Relaxed structures: ZrTiF6

In ZrTiF6, one Zr atom in 4 was replaced by Sc, Nb or Hf. All runs used one cell of 32 atoms, in which the atoms and the lattice relaxed.

ZrTiF6 (R-3m), spin-polarized, relaxed in PBEsol:
{"group": "R-3m", "cell": {"a": 5.742, "c": 14.062}, "sites": [["F", "18h", 0.0014, 0.5007, 0.2495], ["Ti", "3b", 0, 0, 0.5], ["Zr", "3a", 0, 0, 0]]}

Sc substituting for Zr in ZrTiF6 (R-3m), 1 in 4, spin-polarized, relaxed in PBEsol:
{"group": "R-3m", "cell": {"a": 5.71, "c": 55.879}, "sites": [["F", "18h", 0.001, 0.5005, 0.3126], ["F", "18h", 0.0012, 0.5006, 0.5632], ["F", "18h", 0.0019, 0.5009, 0.8121], ["F", "18h", 0.0048, 0.5024, 0.0614], ["Sc", "3a", 0, 0, 0], ["Ti", "6c", 0, 0, 0.1244], ["Ti", "6c", 0, 0, 0.3732], ["Zr", "3b", 0, 0, 0.5], ["Zr", "6c", 0, 0, 0.2513]]}

Sc substituting for Zr in ZrTiF6 (R-3m), 1 in 4, spin-polarized, relaxed in r2SCAN:
{"group": "R-3m", "cell": {"a": 5.788, "c": 55.81}, "sites": [["F", "18h", 0.0001, 0.5001, 0.0609], ["F", "18h", 0.0035, 0.5017, 0.6875], ["F", "18h", 0.0044, 0.5022, 0.1878], ["F", "18h", 0.0052, 0.5026, 0.436], ["Sc", "3a", 0, 0, 0], ["Ti", "6c", 0, 0, 0.124], ["Ti", "6c", 0, 0, 0.3726], ["Zr", "3b", 0, 0, 0.5], ["Zr", "6c", 0, 0, 0.2519]]}

Nb substituting for Zr in ZrTiF6 (R-3m), 1 in 4, spin-polarized, relaxed in PBEsol:
{"group": "R3m", "cell": {"a": 5.724, "c": 56.024}, "sites": [["F", "9b", 0.0008, 0.5004, 0.5629], ["F", "9b", 0.0016, 0.5008, 0.8122], ["F", "9b", 0.0034, 0.5017, 0.0618], ["F", "9b", 0.0043, 0.5021, 0.3124], ["F", "9b", 0.1672, 0.3344, 0.7705], ["F", "9b", 0.1673, 0.3346, 0.5211], ["F", "9b", 0.168, 0.336, 0.0208], ["F", "9b", 0.1686, 0.3372, 0.2715], ["Nb", "3a", 0, 0, 0.9998], ["Ti", "3a", 0, 0, 0.1246], ["Ti", "3a", 0, 0, 0.3739], ["Ti", "3a", 0, 0, 0.6265], ["Ti", "3a", 0, 0, 0.8754], ["Zr", "3a", 0, 0, 0.2506], ["Zr", "3a", 0, 0, 0.5], ["Zr", "3a", 0, 0, 0.7492]]}

Hf substituting for Zr in ZrTiF6 (R-3m), 1 in 4, spin-polarized, relaxed in PBEsol:
{"group": "R-3m", "cell": {"a": 5.744, "c": 56.263}, "sites": [["F", "18h", 0.0005, 0.5003, 0.0623], ["F", "18h", 0.0014, 0.5007, 0.8124], ["F", "18h", 0.0016, 0.5008, 0.5624], ["F", "18h", 0.0025, 0.5013, 0.6873], ["Hf", "3a", 0, 0, 0], ["Ti", "6c", 0, 0, 0.125], ["Ti", "6c", 0, 0, 0.3752], ["Zr", "3b", 0, 0, 0.5], ["Zr", "6c", 0, 0, 0.2499]]}
